Relaxed structures: CaCuP

Films of CaCuP with (11-20) faces were cut to different thicknesses. Each has the bulk's composition, and bare surfaces. Indices refer to the conventional cell of the ordered crystal (P63/mmc). The in-plane lattice was held at the bulk's, and all atoms relaxed.

The (11-20) surface of CaCuP (P63/mmc), 4.0 Å film, relaxed in PBE (GPAW):
12
Lattice="7.9334 0 0 0 7.0137 0 0 0 15.0205" pbc="T T F"
Cu 1.983 0.889 6.581
P 5.95 1.35 6.582
Ca 0 3.507 6.629
Ca 3.967 3.507 6.629
P 1.983 5.663 6.582
Cu 5.95 6.125 6.581
Ca 0 0 8.392
Ca 3.967 0 8.392
P 1.983 2.156 8.439
Cu 5.95 2.618 8.44
Cu 1.983 4.396 8.44
P 5.95 4.857 8.439

The (11-20) surface of CaCuP (P63/mmc), 6.1 Å film, relaxed in PBE (GPAW):
18
Lattice="7.9334 0 0 0 7.0137 0 0 0 17.041" pbc="T T F"
P 5.95 1.394 6.393
P 1.983 5.619 6.393
Ca 0 3.507 6.564
Ca 3.967 3.507 6.564
Cu 1.983 0.829 6.743
Cu 5.95 6.185 6.743
Ca 0 0 8.52
Ca 3.967 0 8.52
Cu 5.95 2.285 8.52
P 1.983 2.366 8.52
P 5.95 4.647 8.52
Cu 1.983 4.729 8.52
Cu 1.983 0.829 10.298
Cu 5.95 6.185 10.298
Ca 0 3.507 10.477
Ca 3.967 3.507 10.477
P 5.95 1.394 10.648
P 1.983 5.619 10.648

The (11-20) surface of CaCuP (P63/mmc), 8.1 Å film, relaxed in PBE (GPAW):
24
Lattice="7.9334 0 0 0 7.0137 0 0 0 19.0615" pbc="T T F"
P 5.95 1.367 6.499
P 1.983 5.647 6.499
Ca 0 3.507 6.577
Ca 3.967 3.507 6.577
Cu 1.983 0.863 6.693
Cu 5.95 6.151 6.693
P 1.983 2.343 8.446
P 5.95 4.671 8.446
Ca 0 0 8.522
Ca 3.967 0 8.522
Cu 5.95 2.332 8.589
Cu 1.983 4.681 8.589
Cu 1.983 1.174 10.472
Ca 0 3.507 10.539
Ca 3.967 3.507 10.539
Cu 5.95 5.839 10.472
P 5.95 1.164 10.615
P 1.983 5.849 10.615
Cu 5.95 2.644 12.368
Cu 1.983 4.369 12.368
Ca 0 0 12.485
Ca 3.967 0 12.485
P 1.983 2.14 12.563
P 5.95 4.874 12.563
